Computed properties of CaAlSiN3 (P21)

The starting structure is a guess, made by putting other elements into another crystal's structure, and relaxing or resizing it with learned potentials.

Structure relaxed by HSE06 in our DFT code. Relaxed separately: r2SCAN (our DFT code) and the machine-learned potential PET-OMAD-S.

Computing times, on virtual CPUs of a shared AMD EPYC server
Method | k-points | One run
HSE06 (our DFT code) | 6×5×6 | 2.4 min on 2 CPUs
HSE06 (VASP) | 3×3×3 | not given
r2SCAN (our DFT code) | 6×5×6 | 92 s on 1 CPU
r2SCAN+D3(BJ) (our DFT code) | 6×5×6 | 43 s on 1 CPU
TASK (VASP) | 6×5×6 | not given
N12-SX (VASP) | 3×3×3 | not given
PET-OMAD-S | n/a | under 1 s on 1 CPU
One run is the wall time to compute the 12-atom cell from scratch, at fixed geometry with those k-points, plus any analysis of its bands, orbitals and charges, which differs between methods. Semilocal runs correct the energies, forces and stresses of HSE06 (VASP) and N12-SX (VASP) for a coarse k-mesh, and a single run's time leaves them out.

The crystal is monoclinic (P21). Its primitive cell in POSCAR format:
CaAlSiN3
1.0
5.645 0 0.0004
0 5.0345 0
-2.7993 0 4.9216
N Al Si Ca
6 2 2 2
Direct
0.1741 0.6078 0.5841
0.8259 0.1078 0.4159
0.26 0.009 0.0168
0.74 0.509 0.9832
0.4221 0.1325 0.5679
0.5779 0.6325 0.4321
0.1685 0.9711 0.6532
0.8315 0.4711 0.3468
0.4835 0.4746 0.6499
0.5165 0.9746 0.3501
0.1904 0.5027 0.0053
0.8096 0.0027 0.9947

Ca has 5 N at 2.40 to 2.57 Å; Al has 4 N at 1.86 to 1.90 Å; Si has 4 N at 1.73 to 1.77 Å.

At 0 K, PBEsol in our DFT code finds no imaginary vibration at the zone centre.

Property | HSE06 | r2SCAN | PET-OMAD-S
Band gap (eV) | 4.75 | 3.83 | n/a
Formation energy (eV/atom) | −1.389 | −1.528 | −1.446
Volume per atom (Å³) | 11.66 | 11.68 | 11.68
Bulk modulus (GPa) | n/a | n/a | 171
Harmonic-mean electron mass (m_e) | n/a | 1.125 | n/a
Harmonic-mean hole mass (m_e) | n/a | 1.71 | n/a

In HSE06 the gap is nearly direct; the conduction edge is mainly Ca d.

The measured band gap is 5 eV (quoted by Wang et al., 2016; on samples of about this composition whose sites are disordered), while HSE06 gives 4.75 eV.